Relaxed structures: Pt7Al

Hydrostatic pressure was applied to Pt7Al. The atoms and the lattice relaxed at each pressure.

Pt7Al (Fm-3m), relaxed in LDA (VASP):
{"group": "Fm-3m", "cell": {"a": 7.767}, "sites": [["Al", "4b", 0, 0, 0.5], ["Pt", "4a", 0, 0, 0], ["Pt", "24d", 0, 0.25, 0.25]]}

Pt7Al (Fm-3m), relaxed in MS0 (VASP):
{"group": "Fm-3m", "cell": {"a": 7.745}, "sites": [["Al", "4b", 0, 0, 0.5], ["Pt", "4a", 0, 0, 0], ["Pt", "24d", 0, 0.25, 0.25]]}

Pt7Al (Fm-3m), relaxed in HSE06 (our DFT code):
{"group": "Fm-3m", "cell": {"a": 7.818}, "sites": [["Al", "4b", 0, 0, 0.5], ["Pt", "4a", 0, 0, 0], ["Pt", "24d", 0, 0.25, 0.25]]}

Pt7Al (Fm-3m), at 2 GPa, relaxed in r2SCAN (our DFT code):
{"group": "Fm-3m", "cell": {"a": 7.819}, "sites": [["Al", "4b", 0, 0, 0.5], ["Pt", "4a", 0, 0, 0], ["Pt", "24d", 0, 0.25, 0.25]]}

Pt7Al (Fm-3m), at 2 GPa, relaxed in PBEsol (our DFT code):
{"group": "Fm-3m", "cell": {"a": 7.781}, "sites": [["Al", "4b", 0, 0, 0.5], ["Pt", "4a", 0, 0, 0], ["Pt", "24d", 0, 0.25, 0.25]]}

Pt7Al (Fm-3m), at 2 GPa, relaxed in LDA (VASP):
{"group": "Fm-3m", "cell": {"a": 7.75}, "sites": [["Al", "4b", 0, 0, 0.5], ["Pt", "4a", 0, 0, 0], ["Pt", "24d", 0, 0.25, 0.25]]}

Pt7Al (Fm-3m), at 2 GPa, relaxed in r2SCAN+SOC (our DFT code):
{"group": "Fm-3m", "cell": {"a": 7.818}, "sites": [["Al", "4b", 0, 0, 0.5], ["Pt", "4a", 0, 0, 0], ["Pt", "24d", 0, 0.25, 0.25]]}

Pt7Al (Fm-3m), at 2 GPa, relaxed in MS0 (VASP):
{"group": "Fm-3m", "cell": {"a": 7.728}, "sites": [["Al", "4b", 0, 0, 0.5], ["Pt", "4a", 0, 0, 0], ["Pt", "24d", 0, 0.25, 0.25]]}

Pt7Al (Fm-3m), at 2 GPa, relaxed in HSE06 (our DFT code):
{"group": "Fm-3m", "cell": {"a": 7.798}, "sites": [["Al", "4b", 0, 0, 0.5], ["Pt", "4a", 0, 0, 0], ["Pt", "24d", 0, 0.25, 0.25]]}

Pt7Al (Fm-3m), at 4 GPa, relaxed in r2SCAN (our DFT code):
{"group": "Fm-3m", "cell": {"a": 7.8}, "sites": [["Al", "4b", 0, 0, 0.5], ["Pt", "4a", 0, 0, 0], ["Pt", "24d", 0, 0.25, 0.25]]}

Pt7Al (Fm-3m), at 4 GPa, relaxed in PBEsol (our DFT code):
{"group": "Fm-3m", "cell": {"a": 7.763}, "sites": [["Al", "4b", 0, 0, 0.5], ["Pt", "4a", 0, 0, 0], ["Pt", "24d", 0, 0.25, 0.25]]}

Pt7Al (Fm-3m), at 4 GPa, relaxed in LDA (VASP):
{"group": "Fm-3m", "cell": {"a": 7.733}, "sites": [["Al", "4b", 0, 0, 0.5], ["Pt", "4a", 0, 0, 0], ["Pt", "24d", 0, 0.25, 0.25]]}

Pt7Al (Fm-3m), at 4 GPa, relaxed in r2SCAN+SOC (our DFT code):
{"group": "Fm-3m", "cell": {"a": 7.799}, "sites": [["Al", "4b", 0, 0, 0.5], ["Pt", "4a", 0, 0, 0], ["Pt", "24d", 0, 0.25, 0.25]]}

Pt7Al (Fm-3m), at 4 GPa, relaxed in MS0 (VASP):
{"group": "Fm-3m", "cell": {"a": 7.711}, "sites": [["Al", "4b", 0, 0, 0.5], ["Pt", "4a", 0, 0, 0], ["Pt", "24d", 0, 0.25, 0.25]]}

Pt7Al (Fm-3m), at 4 GPa, relaxed in HSE06 (our DFT code):
{"group": "Fm-3m", "cell": {"a": 7.779}, "sites": [["Al", "4b", 0, 0, 0.5], ["Pt", "4a", 0, 0, 0], ["Pt", "24d", 0, 0.25, 0.25]]}

Pt7Al (Fm-3m), at 6 GPa, relaxed in r2SCAN (our DFT code):
{"group": "Fm-3m", "cell": {"a": 7.781}, "sites": [["Al", "4b", 0, 0, 0.5], ["Pt", "4a", 0, 0, 0], ["Pt", "24d", 0, 0.25, 0.25]]}

Pt7Al (Fm-3m), at 6 GPa, relaxed in PBEsol (our DFT code):
{"group": "Fm-3m", "cell": {"a": 7.745}, "sites": [["Al", "4b", 0, 0, 0.5], ["Pt", "4a", 0, 0, 0], ["Pt", "24d", 0, 0.25, 0.25]]}

Pt7Al (Fm-3m), at 6 GPa, relaxed in LDA (VASP):
{"group": "Fm-3m", "cell": {"a": 7.716}, "sites": [["Al", "4b", 0, 0, 0.5], ["Pt", "4a", 0, 0, 0], ["Pt", "24d", 0, 0.25, 0.25]]}

Pt7Al (Fm-3m), at 6 GPa, relaxed in r2SCAN+SOC (our DFT code):
{"group": "Fm-3m", "cell": {"a": 7.781}, "sites": [["Al", "4b", 0, 0, 0.5], ["Pt", "4a", 0, 0, 0], ["Pt", "24d", 0, 0.25, 0.25]]}

Pt7Al (Fm-3m), at 6 GPa, relaxed in MS0 (VASP):
{"group": "Fm-3m", "cell": {"a": 7.695}, "sites": [["Al", "4b", 0, 0, 0.5], ["Pt", "4a", 0, 0, 0], ["Pt", "24d", 0, 0.25, 0.25]]}

Pt7Al (Fm-3m), at 6 GPa, relaxed in HSE06 (our DFT code):
{"group": "Fm-3m", "cell": {"a": 7.761}, "sites": [["Al", "4b", 0, 0, 0.5], ["Pt", "4a", 0, 0, 0], ["Pt", "24d", 0, 0.25, 0.25]]}
